Relaxed structures: CaGe2O5

In CaGe2O5, a fraction x of the Ca atoms was replaced by Ba. Every composition used one cell of 16 atoms with 2 of these sites, and the atoms and the lattice relaxed.

BaCaGe4O10 (P1), relaxed in PBEsol:
16
Lattice="5.5723 0.0285 0.0413 -1.6161 5.394 -0.0492 -1.4438 -2.3782 6.4096" pbc="T T T"
O 1.662 0.878 0.585
O 4.359 1.371 0.686
Ba 0.541 3.155 1.362
O -1.713 4.344 1.454
Ge 2.982 1.096 1.754
O 3.178 -0.283 2.838
O 2.636 2.452 2.829
Ge -0.703 -1.15 3.249
O 0.044 0.599 3.64
O -0.614 3.503 3.798
Ge -0.477 1.96 4.653
Ca 2.078 -0.054 4.929
O 4.075 -1.271 4.955
O -2.004 1.635 5.51
O 0.882 1.919 5.806
Ge 2.449 3.01 6.37
